Relaxed structures: Nb2FeB2

One point defect at a time was put into Nb2FeB2: Fe vacancy; Nb vacancy; B interstitial. The perfect cell has 30 atoms. Its lattice was held, and the atoms relaxed.

A neutral Fe vacancy in Nb2FeB2 (P4/mbm), 30-atom cell, spin-polarized, relaxed in PBEsol:
{"group": "P4/m", "cell": {"a": 5.834, "c": 9.774}, "sites": [["B", "4j", 0.1155, 0.4024, 0], ["B", "8l", 0.1112, 0.3922, 0.3323], ["Fe", "1c", 0.5, 0.5, 0], ["Fe", "2g", 0, 0, 0.3332], ["Fe", "2h", 0.5, 0.5, 0.3261], ["Nb", "4k", 0.1817, 0.6804, 0.5], ["Nb", "8l", 0.1779, 0.6881, 0.164]]}

A neutral Nb vacancy in Nb2FeB2 (P4/mbm), 30-atom cell, spin-polarized, relaxed in PBEsol:
{"group": "Amm2", "cell": {"a": 9.774, "b": 8.251, "c": 8.251}, "sites": [["B", "2b", 0.5, 0, 0.1113], ["B", "2b", 0.5, 0, 0.8912], ["B", "4c", 0.1639, 0, 0.8838], ["B", "4c", 0.1655, 0, 0.1101], ["B", "4e", 0.5, 0.1104, 0.4984], ["B", "8f", 0.163, 0.1096, 0.5043], ["Fe", "4e", 0.5, 0.2491, 0.2513], ["Fe", "8f", 0.1646, 0.248, 0.7489], ["Nb", "2a", 0, 0, 0.3231], ["Nb", "4c", 0.3294, 0, 0.3196], ["Nb", "4c", 0.3343, 0, 0.6808], ["Nb", "4d", 0, 0.1814, 0.9968], ["Nb", "8f", 0.3314, 0.1806, 0.9997]]}

A neutral B interstitial in Nb2FeB2 (P4/mbm), 30-atom cell, spin-polarized, relaxed in PBEsol:
{"group": "P4/m", "cell": {"a": 5.834, "c": 9.774}, "sites": [["B", "1a", 0, 0, 0], ["B", "4k", 0.1089, 0.6098, 0.5], ["B", "8l", 0.1112, 0.6071, 0.1697], ["Fe", "1b", 0, 0, 0.5], ["Fe", "1d", 0.5, 0.5, 0.5], ["Fe", "2g", 0, 0, 0.1886], ["Fe", "2h", 0.5, 0.5, 0.1726], ["Nb", "4j", 0.1857, 0.3257, 0], ["Nb", "8l", 0.1815, 0.321, 0.3355]]}
